Trigonal Mg4NiAu2 from first principles

The starting structure is a calculated one from the Alexandria database (agm006011180).

We optimised the atoms and lattice with plane-wave r2SCAN in our DFT code, keeping the symmetry. For comparison we relaxed it with PBEsol (our DFT code) and the machine-learned potential PET-OMat-S.

Computing times, on virtual CPUs of a shared AMD EPYC server
Method | k-points | One run
r2SCAN (our DFT code) | 10×10×10 | 81 s on 1 CPU
r2SCAN (VASP) | 10×10×10 | not given
PBEsol (our DFT code) | 10×10×10 | 56 s on 1 CPU
rMS-RPBEl (VASP) | 10×10×10 | not given
r2SCAN+rVV10 (our DFT code) | 10×10×10 | 62 s on 1 CPU
HSE06 (our DFT code) | 10×10×10 | 40 s on 16 CPUs
HSEsol (our DFT code) | 10×10×10 | 40 s on 16 CPUs
PET-OMat-S | n/a | under 1 s on 1 CPU
One run is the wall time to compute the 7-atom cell from scratch, at fixed geometry with those k-points, plus any analysis of its bands, orbitals and charges, which differs between methods.

The properties listed below are for a state with no moment on Ni. The density of states is a broadened average over interpolated bands, and can be 20% or more from the value at the Fermi level itself.

The crystal is trigonal (R-3m). Its primitive cell in extended XYZ format, in Å:
7
Lattice="-2.238 3.8763 0 2.238 3.8763 0 -2.238 -1.2921 -7.2552" pbc="T T T"
Mg 0 2.584 -4.51
Mg -2.238 3.876 -2.745
Mg -2.238 1.292 -6.308
Mg 0 5.168 -0.947
Ni 0 0 0
Au 0 2.584 -1.742
Au -2.238 3.876 -5.513

Property | r2SCAN | PBEsol | PET-OMat-S
Formation energy (eV/atom) | −0.423 | −0.403 | −0.429
Volume per atom (Å³) | 17.98 | 17.84 | 18.44
Bulk modulus (GPa) | n/a | 77 | 67
Density of states at E_F (states/eV per atom) | 0.34 | 0.37 | n/a
Shear modulus (GPa) | n/a | 30 | 28
Debye temperature from elasticity (K) | n/a | 258 | 252
Highest phonon at Γ (cm⁻¹) | n/a | 286 | 274

It has no band gap in r2SCAN. It has none in HSE06 or HSEsol either. The force field EAM has no result, as it relaxes the crystal to another structure.

At 0 K, PBEsol finds no imaginary vibration at the zone centre.